Orthorhombic Nb2WMo4 from first principles

The starting structure is that of Mo (Im-3m), with 2/7 of the Mo replaced by Nb and 1/7 of the Mo replaced by W in one ordered arrangement.

Method
We optimised the atoms and lattice with plane-wave r2SCAN in VASP, keeping the symmetry. For comparison we relaxed it with PBEsol (VASP) and the machine-learned potential PET-OMAD-S.

Computing times, on virtual CPUs of a shared Intel Xeon server
Method | k-points | One run
r2SCAN (VASP) | 14×14×14 | 5.1 min on 16 CPUs
PBEsol (VASP) | 14×14×14 | 2.3 min on 12 CPUs
v2-sregTM (VASP) | 14×14×14 | 5.6 min on 8 CPUs
PET-OMAD-S | n/a | under 1 s on 1 CPU
One run is the wall time to compute the 7-atom cell from scratch, at fixed geometry with those k-points, plus any analysis of its bands, orbitals and charges, which differs between methods.

The density of states is a broadened average over interpolated bands, and can be 20% or more from the value at the Fermi level itself. The k-mesh alone can make changes of about 3% in the density of states, so its trend here is hardly resolved.

Structure
The crystal is orthorhombic (Fmm2). Its primitive cell in POSCAR format:
Nb2WMo4
1.0
2.2615 1.595 0
2.2615 -1.595 0
0 1.595 -15.8001
Nb Mo W
2 4 1
Direct
0.0009 0.9991 0.9982
0.8559 0.1441 0.2883
0.4283 0.5717 0.1434
0.2831 0.7169 0.4338
0.7138 0.2862 0.5725
0.1439 0.8561 0.7122
0.5741 0.4259 0.8517

Properties
Property | Method and value
Formation energy (eV/atom) | r2SCAN gives −0.053, PBEsol gives −0.055, PET-OMAD-S gives −0.033
Volume per atom (Å³) | r2SCAN gives 16.28, PBEsol gives 15.92, PET-OMAD-S gives 15.94
Bulk modulus (GPa) | PET-OMAD-S gives 230
Density of states at E_F (states/eV per atom) | r2SCAN gives 0.52, PBEsol gives 0.55

It has no band gap in r2SCAN, and the states at the Fermi level are mainly Mo d and Nb d.

Stability
At 0 K, PET-OMAD-S finds no imaginary vibration at the zone centre.